Relaxed structures: FePdAs2Se2

Hydrostatic pressure was applied to FePdAs2Se2. The atoms and the lattice relaxed at each pressure.

FePdAs2Se2 (P21), at 2.5 GPa, relaxed in PBEsol (GPAW):
{"group": "P2_1", "cell": {"a": 5.815, "b": 5.812, "c": 5.832, "beta": 90.51}, "sites": [["As", "2a", 0.1399, 0.8872, 0.6359], ["As", "2a", 0.3826, 0.6303, 0.1036], ["Fe", "2a", 0.2508, 0.9967, 0.9974], ["Pd", "2a", 0.2461, 0.5031, 0.4961], ["Se", "2a", 0.1187, 0.3698, 0.8952], ["Se", "2a", 0.3601, 0.1129, 0.3619]]}

FePdAs2Se2 (P21), at 5 GPa, relaxed in PBEsol (GPAW):
{"group": "P2_1", "cell": {"a": 5.783, "b": 5.78, "c": 5.8, "beta": 90.49}, "sites": [["As", "2a", 0.1398, 0.8871, 0.6361], ["As", "2a", 0.3828, 0.6304, 0.104], ["Fe", "2a", 0.2507, 0.9969, 0.9976], ["Pd", "2a", 0.2463, 0.5029, 0.4963], ["Se", "2a", 0.1185, 0.3697, 0.895], ["Se", "2a", 0.3603, 0.1131, 0.3617]]}

FePdAs2Se2 (P21), at 7.5 GPa, relaxed in PBEsol (GPAW):
{"group": "P2_1", "cell": {"a": 5.754, "b": 5.751, "c": 5.771, "beta": 90.46}, "sites": [["As", "2a", 0.1396, 0.8869, 0.6363], ["As", "2a", 0.3829, 0.6305, 0.1043], ["Fe", "2a", 0.2506, 0.997, 0.9977], ["Pd", "2a", 0.2464, 0.5028, 0.4965], ["Se", "2a", 0.1184, 0.3695, 0.8948], ["Se", "2a", 0.3604, 0.1132, 0.3616]]}

FePdAs2Se2 (P21), at 10 GPa, relaxed in PBEsol (GPAW):
{"group": "P2_1", "cell": {"a": 5.726, "b": 5.724, "c": 5.744, "beta": 90.44}, "sites": [["As", "2a", 0.1395, 0.8868, 0.6364], ["As", "2a", 0.383, 0.6307, 0.1047], ["Fe", "2a", 0.2505, 0.9972, 0.9977], ["Pd", "2a", 0.2466, 0.5026, 0.4967], ["Se", "2a", 0.1183, 0.3694, 0.8946], ["Se", "2a", 0.3606, 0.1133, 0.3614]]}
